Crystal record: RbVGe3O8 (Cm)

The starting structure is that of KFeSn3O8 (Cm), with Fe replaced by V, Sn replaced by Ge, and K replaced by Rb.

Method
VASP relaxed the atoms and the lattice in PBE+U, with PBE PAW potentials (O, V_pv, Ge_d, Rb_sv), a 520 eV cutoff, Gaussian smearing of 0.05 eV, U = 3.25 eV on V d and 4×3×3 k-points along the computed cell's own vectors. r2SCAN was run once at that geometry, with no U, from the same starting spins. The spins are collinear and spin–orbit coupling is left out, so no moment has an orbital part. An atom's moment is the part within a sphere round it, so the atoms' moments needn't add up to the cell's. In a test, such moments on V to Ni lay typically 0.2 to 0.4 μB from measured ordered moments. In a test, a search of spin orders like the one below ended with antiparallel spins for three in four known antiferromagnets, and with parallel ones for seven in eight ferromagnets.

Computing times, on virtual CPUs of a shared Intel Xeon server
Method | k-points | Work | Runs | Total CPU time
PBE+U (VASP) | 4×3×3 | 1 cell of 26 atoms, relaxed | 10 | 11 h
r2SCAN (VASP) | 4×3×3 | 1 cell of 26 atoms, fixed geometry | 1 | 94 min
A total includes any relaxation, mostly from another method's geometry, and further runs for band edges, spin states, other properties or references, whose cells and meshes can differ.

The PBE+U formation energy is against the pure elements, each relaxed by the same method but with no U on V. It includes the fitted corrections of Wang et al. (2021) that the Materials Project uses: −0.687 eV for each O and −1.700 eV for each V. In a test on known compounds, such values lay typically 0.05 eV per atom from measured enthalpies, and over 0.18 in one case of ten. It doesn't show whether the crystal is stable against other compounds.

Structure
The crystal is monoclinic (Cm). Its 26-atom cell in JSON:
{"lattice_angstrom": [[0.0, -5.9593, 0.0], [-7.032, 1.4898, 0.0555], [0.0512, 1.4898, -7.2002]], "species": ["O", "O", "O", "O", "O", "O", "O", "O", "O", "O", "O", "O", "O", "O", "O", "O", "V", "V", "Ge", "Ge", "Ge", "Ge", "Ge", "Ge", "Rb", "Rb"], "fractional": [[0.0722, 0.3579, 0.9309], [0.4201, 0.6411, 0.0391], [0.1031, 0.0434, 0.369], [0.4011, 0.9593, 0.6451], [0.2744, 0.7101, 0.3876], [0.2302, 0.3014, 0.6194], [0.0839, 0.6302, 0.7054], [0.4108, 0.3518, 0.2915], [0.5722, 0.3579, 0.9309], [0.9201, 0.6411, 0.0391], [0.6031, 0.0434, 0.369], [0.9011, 0.9593, 0.6451], [0.7744, 0.7101, 0.3876], [0.7302, 0.3014, 0.6194], [0.5839, 0.6302, 0.7054], [0.9108, 0.3518, 0.2915], [0.173, 0.5087, 0.1833], [0.673, 0.5087, 0.1833], [0.3273, 0.4903, 0.8189], [0.084, 0.8175, 0.5187], [0.4186, 0.1885, 0.4861], [0.8273, 0.4903, 0.8189], [0.584, 0.8175, 0.5187], [0.9186, 0.1885, 0.4861], [0.2512, 0.9998, 0.0049], [0.7512, 0.9998, 0.0049]]}

Spin moments in μB, in the same order of atoms:
PBE+U: −0.02 0.00 0.00 0.00 −0.01 0.00 0.00 0.00 0.02 0.00 0.00 0.00 0.01 0.00 0.00 0.00 1.85 −1.85 0.00 0.00 0.00 0.00 0.00 0.00 0.00 0.00
r2SCAN: 0.02 0.00 0.00 0.00 0.01 0.00 0.00 0.00 −0.02 0.00 0.00 0.00 −0.01 0.00 0.00 0.00 −1.76 1.77 0.00 0.00 0.00 0.00 0.00 0.00 0.00 0.00

Results
Property | Method and value
Net spin moment of the 26-atom cell | PBE+U gives 0.00 μB, r2SCAN gives 0.01 μB
Formation energy | PBE+U gives −2.203 eV/atom
Volume | PBE+U gives 11.60 Å³ per atom

In PBE+U the state given has antiparallel spins that cancel, and a gap at the computed k-points. Its spins started with sizes of 3 μB on V. The cell was doubled to hold this order. The crystal was first relaxed from a start with parallel spins, and two other patterns of signs were then tried at that geometry. The lower lay 23 meV per atom of V below the first state, so it was relaxed in its turn and is the one given. The first had parallel spins, with a net moment of 4.00 μB for this cell. An order that wasn't tried may lie lower. The relaxation kept the symmetry of the atoms and their starting spins. Any distortions of under 0.02 Å were then averaged out.